Relaxed structures: Fe5Co2Ni5

In Fe5Co2Ni5, every Fe atom was replaced by Mn, Cu, Ru or W. Each began in the structure of Fe5Co2Ni5, and the atoms and the lattice relaxed within its symmetry.

Cu5Co2Ni5 (C2/m), spin-polarized, relaxed in PBEsol:
{"group": "C2/m", "cell": {"a": 10.472, "b": 3.475, "c": 7.915, "beta": 116.3}, "sites": [["Co", "4i", 0.1714, 0, 0.4974], ["Cu", "2a", 0, 0, 0], ["Cu", "4i", 0.0829, 0, 0.7485], ["Cu", "4i", 0.25, 0.5, 0.7524], ["Ni", "2d", 0, 0.5, 0.5], ["Ni", "4i", 0.0846, 0.5, 0.2542], ["Ni", "4i", 0.1662, 0.5, 0.9993]]}

Ru5Co2Ni5 (C2/m), spin-polarized, relaxed in r2SCAN (doubtful):
{"group": "C2/m", "cell": {"a": 10.923, "b": 3.65, "c": 8.041, "beta": 116.82}, "sites": [["Co", "4i", 0.1669, 0, 0.4972], ["Ni", "2d", 0, 0.5, 0.5], ["Ni", "4i", 0.084, 0.5, 0.2543], ["Ni", "4i", 0.1638, 0.5, 0.0003], ["Ru", "2a", 0, 0, 0], ["Ru", "4i", 0.0852, 0, 0.7478], ["Ru", "4i", 0.2469, 0.5, 0.7462]]}

W5Co2Ni5 (C2/m), relaxed in r2SCAN:
{"group": "C2/m", "cell": {"a": 11.104, "b": 3.674, "c": 8.314, "beta": 116.87}, "sites": [["Co", "4i", 0.1662, 0, 0.5005], ["Ni", "2d", 0, 0.5, 0.5], ["Ni", "4i", 0.0822, 0.5, 0.2508], ["Ni", "4i", 0.1669, 0.5, 0.0004], ["W", "2a", 0, 0, 0], ["W", "4i", 0.0751, 0, 0.7429], ["W", "4i", 0.2492, 0.5, 0.7356]]}

Ru5Co2Ni5 (C2/m), held on the lattice of Fe5Co2Ni5, spin-polarized, relaxed in PBEsol:
{"group": "C2/m", "cell": {"a": 10.542, "b": 3.545, "c": 7.711, "beta": 116.39}, "sites": [["Co", "4i", 0.17, 0, 0.4967], ["Ni", "2d", 0, 0.5, 0.5], ["Ni", "4i", 0.0856, 0.5, 0.2543], ["Ni", "4i", 0.1656, 0.5, 0.0012], ["Ru", "2a", 0, 0, 0], ["Ru", "4i", 0.0807, 0, 0.744], ["Ru", "4i", 0.2465, 0.5, 0.744]]}

Ru5Co2Ni5 (C2/m), held on the lattice of Fe5Co2Ni5, spin-polarized, relaxed in r2SCAN (doubtful):
{"group": "C2/m", "cell": {"a": 10.978, "b": 3.612, "c": 7.653, "beta": 118.02}, "sites": [["Co", "4i", 0.1666, 0, 0.4944], ["Ni", "2d", 0, 0.5, 0.5], ["Ni", "4i", 0.086, 0.5, 0.2569], ["Ni", "4i", 0.1622, 0.5, 0.0012], ["Ru", "2a", 0, 0, 0], ["Ru", "4i", 0.0847, 0, 0.7473], ["Ru", "4i", 0.2458, 0.5, 0.7458]]}
